Relaxed structures: IrPt2S6

One point defect at a time was put into IrPt2S6: S vacancy (next to 3 Pt); Pt vacancy. The perfect cell has 27 atoms. Its lattice was held, and the atoms relaxed.

IrPt2S6 (C2/m), relaxed in r2SCAN+D3(BJ)-ATM:
{"group": "C2/m", "cell": {"a": 10.884, "b": 3.529, "c": 9.824, "beta": 113.0}, "sites": [["Ir", "2a", 0, 0, 0], ["Pt", "4i", 0.1674, 0.5, 0.3334], ["S", "4i", 0.0084, 0, 0.244], ["S", "4i", 0.1568, 0.5, 0.0868], ["S", "4i", 0.1736, 0.5, 0.5801]]}

A neutral S vacancy (next to 3 Pt) in IrPt2S6 (C2/m), 27-atom cell, relaxed in r2SCAN+D3(BJ):
26
Lattice="5.3931 -5.2863 0.0488 -5.3931 -5.2863 -0.0488 3.8726 0 -8.9954" pbc="T T T"
Ir 3.841 -7.01 -8.968
Ir 3.841 -3.563 -8.968
S 5.245 -8.842 -8.174
S 5.279 -5.286 -8.201
S 5.245 -1.731 -8.174
S 3.033 -7.051 -6.807
S -2.359 -5.286 -6.834
S 3.033 -3.522 -6.807
Pt -1.028 -7.025 -6.019
Pt 4.394 -5.286 -5.986
Pt -1.028 -3.548 -6.019
S 5.772 -7.08 -5.187
S 5.772 -3.493 -5.187
S -1.889 -7.028 -3.831
S 3.483 -5.286 -3.769
S -1.889 -3.545 -3.831
Pt 4.872 -7.049 -2.968
Pt -0.542 -5.286 -3.031
Pt 4.872 -3.524 -2.968
S 0.852 -7.036 -2.216
S 6.252 -5.286 -2.155
S 0.852 -3.537 -2.216
S -1.359 -8.806 -0.795
S -1.336 -5.286 -0.799
S -1.359 -1.767 -0.795
Ir 5.362 -5.286 0.044

A neutral S vacancy (next to 3 Pt) in IrPt2S6 (C2/m), 27-atom cell, relaxed in rVV10:
26
Lattice="5.4235 -5.3836 0.0281 -5.4235 -5.3836 -0.0281 3.9307 0 -9.188" pbc="T T T"
Ir 3.899 -7.141 -9.161
Ir 3.899 -3.627 -9.161
S 5.351 -5.384 -8.37
S 5.323 -9.003 -8.345
S 5.323 -1.764 -8.345
S 3.045 -7.176 -6.973
S -2.354 -5.384 -6.971
S 3.045 -3.591 -6.973
Pt -1.005 -7.15 -6.13
Pt 4.434 -5.384 -6.12
Pt -1.005 -3.617 -6.13
S 5.841 -7.207 -5.301
S 5.841 -3.56 -5.301
S -1.894 -7.154 -3.913
S 3.499 -5.384 -3.865
S -1.894 -3.613 -3.913
Pt -0.528 -5.384 -3.095
Pt 4.916 -7.178 -3.046
Pt 4.916 -3.589 -3.046
S 0.885 -7.165 -2.247
S 6.316 -5.384 -2.205
S 0.885 -3.602 -2.247
S -1.375 -8.969 -0.815
S -1.357 -5.384 -0.809
S -1.375 -1.798 -0.815
Ir 5.398 -5.384 0.023

A neutral S vacancy (next to 3 Pt) in IrPt2S6 (C2/m), 27-atom cell, relaxed in r2SCAN+D3(BJ)-ATM:
26
Lattice="5.4416 -5.293 0.0452 -5.4416 -5.293 -0.0452 3.9136 0 -9.0113" pbc="T T T"
Ir 3.878 -7.016 -8.983
Ir 3.878 -3.57 -8.983
S 5.285 -8.852 -8.191
S 5.322 -5.293 -8.216
S 5.285 -1.734 -8.191
S 3.077 -7.058 -6.819
S -2.365 -5.293 -6.843
S 3.077 -3.528 -6.819
Pt -1.035 -7.036 -6.029
Pt 4.439 -5.293 -5.998
Pt -1.035 -3.55 -6.029
S 5.817 -7.089 -5.197
S 5.817 -3.497 -5.197
S -1.893 -7.037 -3.836
S 3.531 -5.293 -3.777
S -1.893 -3.549 -3.836
Pt 4.919 -7.059 -2.975
Pt -0.545 -5.293 -3.033
Pt 4.919 -3.527 -2.975
S 0.849 -7.044 -2.218
S 6.298 -5.293 -2.161
S 0.849 -3.542 -2.218
S -1.358 -8.816 -0.796
S -1.338 -5.293 -0.8
S -1.358 -1.77 -0.796
Ir 5.406 -5.293 0.04

A neutral Pt vacancy in IrPt2S6 (C2/m), 27-atom cell, relaxed in r2SCAN+D3(BJ):
26
Lattice="5.3931 -5.2863 0.0488 -5.3931 -5.2863 -0.0488 3.8726 0 -8.9954" pbc="T T T"
S 5.263 -8.851 -8.25
S 5.311 -5.286 -8.295
S 5.263 -1.721 -8.25
S 3.061 -7.048 -6.883
S -2.358 -5.286 -6.922
S 3.061 -3.525 -6.883
Pt 4.388 -8.828 -6.072
Pt 4.428 -5.286 -6.08
Pt 4.388 -1.744 -6.072
S 5.799 -7.092 -5.272
S 5.799 -3.48 -5.272
S -1.815 -6.914 -3.89
S 3.497 -5.286 -3.867
S -1.815 -3.659 -3.89
S -0.357 -5.286 -3.329
Pt -0.498 -8.773 -3.098
Pt -0.498 -1.8 -3.098
S 6.227 -5.286 -2.259
S 0.938 -7.118 -2.2
S 0.938 -3.455 -2.2
S -1.347 -8.804 -0.883
S -1.347 -1.768 -0.883
S -1.331 -5.286 -0.788
Ir -0.002 -7.003 -0.1
Ir -0.002 -3.57 -0.1
Ir 5.382 -5.286 -0.041

A neutral Pt vacancy in IrPt2S6 (C2/m), 27-atom cell, relaxed in rVV10:
26
Lattice="5.4235 -5.3836 0.0281 -5.4235 -5.3836 -0.0281 3.9307 0 -9.188" pbc="T T T"
S 5.385 -5.384 -8.464
S 5.342 -9.016 -8.423
S 5.342 -1.752 -8.423
S -2.352 -5.384 -7.062
S 3.073 -7.171 -7.05
S 3.073 -3.596 -7.05
Pt 4.439 -8.992 -6.212
Pt 4.468 -5.384 -6.215
Pt 4.439 -1.775 -6.212
S 5.869 -7.219 -5.388
S 5.869 -3.548 -5.388
S -1.816 -7.042 -3.981
S 3.508 -5.384 -3.968
S -1.816 -3.725 -3.981
S -0.341 -5.384 -3.423
Pt -0.485 -8.939 -3.156
Pt -0.485 -1.829 -3.156
S 6.292 -5.384 -2.313
S 0.982 -7.269 -2.22
S 0.982 -3.498 -2.22
S -1.365 -8.969 -0.905
S -1.365 -1.798 -0.905
S -1.355 -5.384 -0.779
Ir -0.003 -7.133 -0.1
Ir 5.418 -5.384 -0.062
Ir -0.003 -3.635 -0.1

A neutral Pt vacancy in IrPt2S6 (C2/m), 27-atom cell, relaxed in r2SCAN+D3(BJ)-ATM:
26
Lattice="5.4416 -5.293 0.0452 -5.4416 -5.293 -0.0452 3.9136 0 -9.0113" pbc="T T T"
S 5.303 -8.863 -8.266
S 5.354 -5.293 -8.311
S 5.303 -1.723 -8.266
S 3.107 -7.056 -6.895
S -2.364 -5.293 -6.931
S 3.107 -3.53 -6.895
Pt 4.43 -8.838 -6.085
Pt 4.474 -5.293 -6.092
Pt 4.43 -1.748 -6.085
S 5.844 -7.102 -5.284
S 5.844 -3.484 -5.284
S -1.817 -6.923 -3.897
S 3.546 -5.293 -3.877
S -1.817 -3.663 -3.897
S -0.36 -5.293 -3.337
Pt -0.5 -8.784 -3.102
Pt -0.5 -1.802 -3.102
S 6.273 -5.293 -2.266
S 0.934 -7.126 -2.202
S 0.934 -3.46 -2.202
S -1.348 -8.815 -0.885
S -1.348 -1.771 -0.885
S -1.337 -5.293 -0.779
Ir -0.003 -7.01 -0.1
Ir -0.003 -3.575 -0.1
Ir 5.428 -5.293 -0.045
